Computed properties of RuFeNiSi6 (Imm2)

RuFeNiSi6 was built from RuCoNiSi6 (Imm2; itself made from CoSi2 by substitution) by replacing Co by Fe.

How was it computed?
PBEsol: plane-wave DFT (VASP), gave the structure
MACE-MPA-0: machine-learned potential, relaxed for itself

Computing times, on virtual CPUs of a shared server
Method | k-points | One run
PBEsol (VASP) | 9×9×9 | 2.4 min on 2 CPUs
MACE-MPA-0 | n/a | under 1 s on 1 CPU
One run is the wall time to compute the 9-atom cell from scratch, at fixed geometry with those k-points, plus any analysis of its bands, orbitals and charges, which differs between methods.

A machine-learned potential finds that this structure, once disturbed, distorts and gains at least 35 meV per atom. The density of states is a broadened average over interpolated bands, and can be 20% or more from the value at the Fermi level itself. The properties listed below are for a state with no moment on Fe or Ni.

Where are the atoms?
The crystal is orthorhombic (Imm2). Its primitive cell in extended XYZ format, in Å:
9
Lattice="-3.8001 0 0 0 5.7663 0 1.9 -2.8831 -5.4718" pbc="T T T"
Si -1.9 1.252 -0.074
Si -1.9 -1.556 -3.573
Si 0 4.252 -1.821
Si -1.9 4.515 -0.074
Si -1.9 1.556 -3.573
Si 0 1.515 -1.821
Fe -1.9 2.883 -1.648
Ni 0 0 -0.016
Ru 0 0 -3.816

What does the calculation predict?
Formation energy (eV/atom): PBEsol gives −0.444, MACE-MPA-0 gives −0.357
Volume per atom (Å³): PBEsol gives 13.32, MACE-MPA-0 gives 13.75
Bulk modulus (GPa): MACE-MPA-0 gives 155
Density of states at E_F (states/eV per atom): PBEsol gives 0.34

It has no band gap in PBEsol.

What is known of its stability?
At 0 K, MACE-MPA-0 finds it unstable, with imaginary vibration in a supercell of 72 atoms (down to 90i cm⁻¹).